Relaxed structures: Ru7Co

In Ru7Co, every Co atom was replaced by Ni or Pt. Each began in the structure of Ru7Co, and the atoms and the lattice relaxed within its symmetry.

Ru7Co (Im-3m), unstable to distortion according to a learned potential, relaxed in PBEsol (VASP) (doubtful):
{"group": "Im-3m", "cell": {"a": 5.977}, "sites": [["Co", "2a", 0, 0, 0], ["Ru", "6b", 0, 0, 0.5], ["Ru", "8c", 0.25, 0.25, 0.25]]}

Ru7Ni (Im-3m), unstable to distortion according to a learned potential, relaxed in PBEsol (VASP):
{"group": "Im-3m", "cell": {"a": 5.982}, "sites": [["Ni", "2a", 0, 0, 0], ["Ru", "6b", 0, 0, 0.5], ["Ru", "8c", 0.25, 0.25, 0.25]]}

Ru7Pt (Im-3m), held on the lattice of Ru7Co, relaxed in PBEsol (VASP):
{"group": "Im-3m", "cell": {"a": 5.977}, "sites": [["Pt", "2a", 0, 0, 0], ["Ru", "6b", 0, 0, 0.5], ["Ru", "8c", 0.25, 0.25, 0.25]]}
